AgIn2AsSe2 (I-4m2)

The starting structure is a calculated one, made by putting other elements into a structure from the Materials Project or the Crystallography Open Database and relaxing it with the learned potential PET-OMat.

We optimised the atoms and lattice with plane-wave r2SCAN in VASP, keeping the symmetry. For comparison we relaxed it with the hybrid HSE06 (VASP), PBEsol (VASP) and the machine-learned potential PET-OMat-S.

Computing times, on virtual CPUs of a shared Intel Xeon server
Method | k-points | One run
r2SCAN (VASP) | 6×6×6 | not given
r2SCAN (GPAW) | 6×6×6 | 6.5 min on 8 CPUs
PBEsol (VASP) | 6×6×6 | not given
MS2 (GPAW) | 6×6×6 | 8.7 min on 8 CPUs
MS0 (VASP) | 6×6×6 | not given
r2SCANh (VASP) | 4×4×4 | not given
HSE06 (VASP) | 4×4×4 | not given
PET-OMat-S | n/a | under 1 s on 1 CPU
One run is the wall time to compute the 6-atom cell from scratch, at fixed geometry with those k-points, plus any analysis of its bands, orbitals and charges, which differs between methods. Semilocal runs correct the energies, forces and stresses of r2SCANh (VASP) and HSE06 (VASP) for a coarse k-mesh, and a single run's time leaves them out.

The HSE06 k-mesh is coarse, which can put its gap about 0.1 eV off.

{"space_group": "I-4m2 (No. 119)", "abc_angstrom": [4.274, 4.274, 18.559], "angles": [90, 90, 90], "sites": [["As", "2c", 0, 0.5, 0.25], ["Se", "4f", 0.5, 0, 0.0845], ["Ag", "2a", 0, 0, 0], ["In", "4e", 0, 0, 0.3325]]}

In has 2 As at 2.63 and 2 Se at 2.63 Å; Ag has 4 Se at 2.65 Å.

Property | Method and value
Band gap (eV) | r2SCAN gives 0.04, HSE06 gives 0.57, PBEsol gives 0.00
Formation energy (eV/atom) | r2SCAN gives −0.476, HSE06 gives −0.486, PBEsol gives −0.302, PET-OMat-S gives −0.356
Volume per atom (Å³) | r2SCAN gives 28.25, HSE06 gives 28.34, PBEsol gives 27.67, PET-OMat-S gives 29.24
Bulk modulus (GPa) | r2SCAN gives 53, PBEsol gives 54, PET-OMat-S gives 45
Harmonic-mean electron mass (m_e) | HSE06 gives 0.060
Harmonic-mean hole mass (m_e) | HSE06 gives 0.16
Shear modulus (GPa) | r2SCAN gives 17, PBEsol gives 17, PET-OMat-S gives 17
Debye temperature from elasticity (K) | r2SCAN gives 194, PBEsol gives 193, PET-OMat-S gives 194

The r2SCAN gap is so narrow that the bands may be crossed or inverted.

At 0 K, PBEsol finds no imaginary vibration at the zone centre.